CoNiPtSi3 (Pm)

CoNiPtSi3 was derived from CoNi2Si3 (P21/m; itself made from NiSi by substitution) by replacing 50% of the Ni by Pt in an ordered pattern.

Structure relaxed by r2SCAN in the program VASP. Also run on that structure: the hybrid HSE06 (VASP). Relaxed separately: PBEsol (VASP) and the machine-learned potential PET-OMat-S.

Computing times, on virtual CPUs of a shared Intel Xeon server
Method | k-points | One run
r2SCAN (VASP) | 5×9×4 | not given
r2SCAN (GPAW) | 5×9×4 | 6.5 min on 8 CPUs
PBEsol (VASP) | 5×9×4 | not given
rSCAN (VASP) | 5×9×4 | not given
HSE06 (VASP) | 6×10×4 | not given
HSEsol (VASP) | 6×10×4 | not given
PET-OMat-S | n/a | under 1 s on 1 CPU
One run is the wall time to compute the 12-atom cell from scratch, at fixed geometry with those k-points, plus any analysis of its bands, orbitals and charges, which differs between methods. HSE06 (VASP) takes its exact exchange from every second k-point along each axis. HSEsol (VASP) takes its exact exchange from every second k-point along each axis.

The properties listed below are for a state with no moment on Co or Ni. HSE06 tends to make a metal's bands too wide and its moments too large, so a GGA is often nearer to measurement. The density of states is a broadened average over interpolated bands, and can be 20% or more from the value at the Fermi level itself.

Monoclinic, Pm (No. 6), with a = 5.727 Å, b = 3.289 Å, c = 7.858 Å, β = 94.2°
Si 1b (0.824, 1/2, 0.974), 1a (0.167, 0, 0.016), 1b (0.487, 1/2, 0.646), 1a (0.861, 0, 0.710), 1b (0.121, 1/2, 0.288), 1a (0.543, 0, 0.368)
Co 1b (0.141, 1/2, 0.809), 1a (0.864, 0, 0.198)
Pt 1b (0.468, 1/2, 0.129), 1a (0.189, 0, 0.523)
Ni 1a (0.530, 0, 0.859), 1b (0.804, 1/2, 0.480)

Property | r2SCAN | HSE06 | PBEsol | PET-OMat-S
Formation energy (eV/atom) | −0.447 | n/a | −0.599 | −0.493
Volume per atom (Å³) | 12.30 | n/a | 12.22 | 12.59
Bulk modulus (GPa) | n/a | n/a | n/a | 185
Density of states within 0.4 eV of E_F (states/eV per atom) | 0.24 | 0.16 | 0.27 | n/a

It has no band gap in r2SCAN. It has none in HSE06 or HSEsol either.

At 0 K, PET-OMat-S finds no imaginary vibration in a supercell of 24 atoms. Its r2SCAN energy of mixing from CoNi2Si3 and CoPt2Si3 in the P21/m structure is +11 meV/atom.